Relaxed structures: MnFeNi2

A uniaxial stress strained MnFeNi2 along [001]. Positive strain is tensile. Indices refer to the conventional cell of the ordered crystal (Pmmm). On the tetragonal axes of the simpler crystal in which Mn and Fe aren't told apart, [001] is of the type <100>. The atoms and the rest of the lattice relaxed, so that the only stress is the imposed one.

MnFeNi2 (Pmmm), -1.2% uniaxial strain along [001], spin-polarized, relaxed in PBE (VASP):
{"group": "Pmmm", "cell": {"a": 2.624, "b": 3.453, "c": 5.205}, "sites": [["Fe", "1a", 0, 0, 0], ["Mn", "1c", 0, 0, 0.5], ["Ni", "2t", 0.5, 0.5, 0.2456]]}

MnFeNi2 (Pmmm), -2.4% uniaxial strain along [001], spin-polarized, relaxed in PBE (VASP):
{"group": "Pmmm", "cell": {"a": 2.616, "b": 3.486, "c": 5.141}, "sites": [["Fe", "1a", 0, 0, 0], ["Mn", "1c", 0, 0, 0.5], ["Ni", "2t", 0.5, 0.5, 0.2461]]}

MnFeNi2 (Pmmm), -3.6% uniaxial strain along [001], spin-polarized, relaxed in PBE (VASP):
{"group": "Pmmm", "cell": {"a": 2.603, "b": 3.524, "c": 5.078}, "sites": [["Fe", "1a", 0, 0, 0], ["Mn", "1c", 0, 0, 0.5], ["Ni", "2t", 0.5, 0.5, 0.2467]]}

MnFeNi2 (Pmmm), -3.6% uniaxial strain along [001], other dimensions held, spin-polarized, relaxed in PBE (VASP):
{"group": "Pmmm", "cell": {"a": 2.628, "b": 3.424, "c": 5.078}, "sites": [["Fe", "1a", 0, 0, 0], ["Mn", "1c", 0, 0, 0.5], ["Ni", "2t", 0.5, 0.5, 0.2463]]}
